Relaxed structures: Mg4Ta3MnN8

In Mg4Ta3MnN8, one N atom in 16 (next to 3 Mg and 3 Ta) was replaced by C, F or P. All runs used one cell of 32 atoms, in which the atoms and the lattice relaxed.

Mg4Ta3MnN8 (R-3m), spin-polarized, relaxed in r2SCAN+rVV10:
{"group": "R-3m", "cell": {"a": 6.135, "c": 15.186}, "sites": [["Mg", "3a", 0, 0, 0], ["Mg", "9e", 0, 0.5, 0], ["Mn", "3b", 0, 0, 0.5], ["N", "6c", 0, 0, 0.2467], ["N", "18h", 0.0095, 0.5047, 0.7542], ["Ta", "9d", 0, 0.5, 0.5]]}

C substituting for N (next to 3 Mg and 3 Ta) in Mg4Ta3MnN8 (R-3m), 1 in 16, spin-polarized, relaxed in r2SCAN:
{"group": "R3m", "cell": {"a": 6.174, "c": 30.447}, "sites": [["C", "3a", 0, 0, 0.1223], ["Mg", "3a", 0, 0, 0.0001], ["Mg", "3a", 0, 0, 0.4998], ["Mg", "9b", 0.0007, 0.5003, 0.0003], ["Mg", "9b", 0.002, 0.501, 0.4999], ["Mn", "3a", 0, 0, 0.25], ["Mn", "3a", 0, 0, 0.7496], ["N", "3a", 0, 0, 0.3765], ["N", "3a", 0, 0, 0.6231], ["N", "3a", 0, 0, 0.877], ["N", "9b", 0.0102, 0.5051, 0.1223], ["N", "9b", 0.0114, 0.5057, 0.6227], ["N", "9b", 0.1709, 0.3418, 0.7105], ["N", "9b", 0.1728, 0.3457, 0.211], ["Ta", "9b", 0.0004, 0.5002, 0.25], ["Ta", "9b", 0.0038, 0.5019, 0.7505]]}

C substituting for N (next to 3 Mg and 3 Ta) in Mg4Ta3MnN8 (R-3m), 1 in 16, spin-polarized, relaxed in PBEsol:
{"group": "R3m", "cell": {"a": 6.036, "c": 30.579}, "sites": [["C", "3a", 0, 0, 0.1225], ["Mg", "3a", 0, 0, 0.0001], ["Mg", "3a", 0, 0, 0.4998], ["Mg", "9b", 0, 0.5, 0.0001], ["Mg", "9b", 0.0019, 0.501, 0.5], ["Mn", "3a", 0, 0, 0.2502], ["Mn", "3a", 0, 0, 0.7497], ["N", "3a", 0, 0, 0.3764], ["N", "3a", 0, 0, 0.6235], ["N", "3a", 0, 0, 0.8766], ["N", "9b", 0.0013, 0.5006, 0.8775], ["N", "9b", 0.0034, 0.5017, 0.377], ["N", "9b", 0.1678, 0.3356, 0.4559], ["N", "9b", 0.1678, 0.3356, 0.9562], ["Ta", "9b", 0.0003, 0.5002, 0.25], ["Ta", "9b", 0.003, 0.5015, 0.7503]]}

F substituting for N (next to 3 Mg and 3 Ta) in Mg4Ta3MnN8 (R-3m), 1 in 16, spin-polarized, relaxed in r2SCAN:
{"group": "R3m", "cell": {"a": 6.149, "c": 30.64}, "sites": [["F", "3a", 0, 0, 0.1287], ["Mg", "3a", 0, 0, 0.0022], ["Mg", "3a", 0, 0, 0.5], ["Mg", "9b", 0.0135, 0.5067, 0.5011], ["Mg", "9b", 0.1684, 0.3368, 0.3327], ["Mn", "3a", 0, 0, 0.2495], ["Mn", "3a", 0, 0, 0.7506], ["N", "3a", 0, 0, 0.3682], ["N", "3a", 0, 0, 0.6225], ["N", "3a", 0, 0, 0.8774], ["N", "9b", 0.0139, 0.5069, 0.6222], ["N", "9b", 0.1686, 0.3372, 0.7122], ["N", "9b", 0.1686, 0.3372, 0.4573], ["N", "9b", 0.1711, 0.3421, 0.21], ["Ta", "9b", 0.1672, 0.3345, 0.5837], ["Ta", "9b", 0.1856, 0.3712, 0.081]]}

P substituting for N (next to 3 Mg and 3 Ta) in Mg4Ta3MnN8 (R-3m), 1 in 16, spin-polarized, relaxed in r2SCAN:
{"group": "R3", "cell": {"a": 6.248, "c": 30.905}, "sites": [["Mg", "3a", 0, 0, 0.4981], ["Mg", "3a", 0, 0, 0.9987], ["Mg", "9b", 0.0273, 0.5214, 0.5023], ["Mg", "9b", 0.1621, 0.8268, 0.3317], ["Mn", "3a", 0, 0, 0.2489], ["Mn", "3a", 0, 0, 0.7489], ["N", "3a", 0, 0, 0.3733], ["N", "3a", 0, 0, 0.6226], ["N", "3a", 0, 0, 0.8774], ["N", "9b", 0.0119, 0.5031, 0.1203], ["N", "9b", 0.0135, 0.5059, 0.6216], ["N", "9b", 0.1687, 0.3428, 0.7081], ["N", "9b", 0.1762, 0.3533, 0.2116], ["P", "3a", 0, 0, 0.1283], ["Ta", "9b", 0.0034, 0.4943, 0.2502], ["Ta", "9b", 0.1518, 0.3417, 0.0795]]}

P substituting for N (next to 3 Mg and 3 Ta) in Mg4Ta3MnN8 (R-3m), 1 in 16, spin-polarized, relaxed in PBEsol:
{"group": "R3", "cell": {"a": 6.125, "c": 31.172}, "sites": [["Mg", "3a", 0, 0, 0.4973], ["Mg", "3a", 0, 0, 0.9994], ["Mg", "9b", 0.0252, 0.5164, 0.5031], ["Mg", "9b", 0.1622, 0.8262, 0.3308], ["Mn", "3a", 0, 0, 0.2494], ["Mn", "3a", 0, 0, 0.748], ["N", "3a", 0, 0, 0.3746], ["N", "3a", 0, 0, 0.6228], ["N", "3a", 0, 0, 0.8778], ["N", "9b", 0.0012, 0.4996, 0.6217], ["N", "9b", 0.0044, 0.5127, 0.3741], ["N", "9b", 0.1619, 0.823, 0.4549], ["N", "9b", 0.169, 0.3391, 0.2116], ["P", "3a", 0, 0, 0.1264], ["Ta", "9b", 0.0029, 0.5, 0.2502], ["Ta", "9b", 0.113, 0.3447, 0.0791]]}
